Magnetic moments of Gd5Re2B2C5 (Cmmm)

The starting structure is that of Sc5Re2C7 (Cmmm), with Sc replaced by Gd, and the C on one of its sites replaced by B.

VASP relaxed the atoms and the lattice in PBE+U, with PBE PAW potentials (B, C, Gd, Re), a 520 eV cutoff, Gaussian smearing of 0.1 eV, U = 6 eV on Gd f and 4×4×8 k-points along the computed cell's own vectors. The spins are collinear and spin–orbit coupling is left out, so no moment has an orbital part. An atom's moment is the part within a sphere round it, so the atoms' moments needn't add up to the cell's. In a test, a search of spin orders like the one below ended with antiparallel spins for three in four known antiferromagnets, and with parallel ones for seven in eight ferromagnets.

Computing times, on virtual CPUs of a shared server
Method | k-points | Work | Runs | Total CPU time
PBE+U (VASP) | 4×4×8 | 1 cell of 14 atoms, relaxed | 7 | 55 h
A total includes any relaxation, mostly from another method's geometry, and further runs for band edges, spin states, other properties or references, whose cells and meshes can differ.

The PBE+U formation energy is against the pure elements, each relaxed by the same method, and has no fitted corrections. In a test on known compounds, such values lay typically 0.05 eV per atom from measured enthalpies, and over 0.18 in one case of ten. It doesn't show whether the crystal is stable against other compounds.

The crystal is orthorhombic (Cmmm). Its 14-atom cell in POSCAR format:
Gd5Re2B2C5
1.0
4.0537 -7.6456 0
4.0537 7.6456 0
0 0 3.4536
B C Gd Re
2 5 5 2
Direct
0.1779 0.1779 0
0.8221 0.8221 0
0 0 0
0 0.5 0
0.5 0 0
0.6336 0.3664 0.5
0.3664 0.6336 0.5
0.0691 0.3349 0.5
0.3349 0.0691 0.5
0.5 0.5 0
0.9309 0.6651 0.5
0.6651 0.9309 0.5
0.7133 0.2867 0
0.2867 0.7133 0

Spin moments in μB, in the same order of atoms:
PBE+U: −0.02 −0.02 −0.02 −0.03 −0.03 −0.04 −0.04 6.89 6.89 6.88 6.89 6.89 −0.08 −0.08

Net spin moment of the 14-atom cell: PBE+U gives 35.45 μB
Formation energy: PBE+U gives −0.201 eV/atom
Volume: PBE+U gives 15.29 Å³ per atom

In PBE+U the state given has parallel spins, and no gap or one of under 0.1 eV. Its spins started with sizes of 7 μB on Gd. The crystal was first relaxed from a start with parallel spins, and two other patterns of signs were then tried at that geometry. The first state is the one given. The nearest other had antiparallel spins that cancel, and lay within 1 meV per atom of Gd of it, above or below. So small a difference leaves the true order open. The relaxation kept the symmetry of the atoms and their starting spins. Any distortions of under 0.02 Å were then averaged out.